Crystal record: BaZrNi2Sb2 (R3m)

This crystal was derived from CaZrNi2Sb2 (R3m; itself made from TbNiSb by substitution) by replacing Ca by Ba.

We optimised the atoms and lattice with plane-wave r2SCAN in VASP, keeping the symmetry. For comparison we relaxed it with PBEsol (VASP) and the machine-learned potential SevenNet-0.

Computing times, on virtual CPUs of a shared Intel Xeon server
Method | k-points | One run
r2SCAN (VASP) | 10×10×10 | not given
r2SCAN (GPAW) | 10×10×10 | 35 min on 8 CPUs
PBEsol (VASP) | 10×10×10 | not given
revTPSS (VASP) | 10×10×10 | not given
SevenNet-0 | n/a | under 1 s on 1 CPU
One run is the wall time to compute the 6-atom cell from scratch, at fixed geometry with those k-points, plus any analysis of its bands, orbitals and charges, which differs between methods.

The properties listed below are for a state with no moment on Ni. The density of states is a broadened average over interpolated bands, and can be 20% or more from the value at the Fermi level itself.

data_BaZrNi2Sb2
_symmetry_space_group_name_H-M 'R3m'
_symmetry_Int_Tables_number 160
_cell_length_a 4.386
_cell_length_b 4.386
_cell_length_c 25.59
_cell_angle_alpha 90
_cell_angle_beta 90
_cell_angle_gamma 120
loop_
_atom_site_label
_atom_site_fract_x
_atom_site_fract_y
_atom_site_fract_z
Ba1 0 0 0.7459
Ni1 0 0 0.1543
Ni2 0 0 0.6124
Zr1 0 0 0.2469
Sb1 0 0 0.9817
Sb2 0 0 0.5088

At 0 K, SevenNet-0 finds no imaginary vibration in a supercell of 24 atoms.

Formation energy (eV/atom): r2SCAN gives −0.753, PBEsol gives −0.695, SevenNet-0 gives −0.713
Volume per atom (Å³): r2SCAN gives 23.69, PBEsol gives 22.89, SevenNet-0 gives 24.82
Bulk modulus (GPa): SevenNet-0 gives 58
Density of states at E_F (states/eV per atom): r2SCAN gives 0.30, PBEsol gives 0.34

It has no band gap in r2SCAN, and the states at the Fermi level are mainly Ni d and Zr d.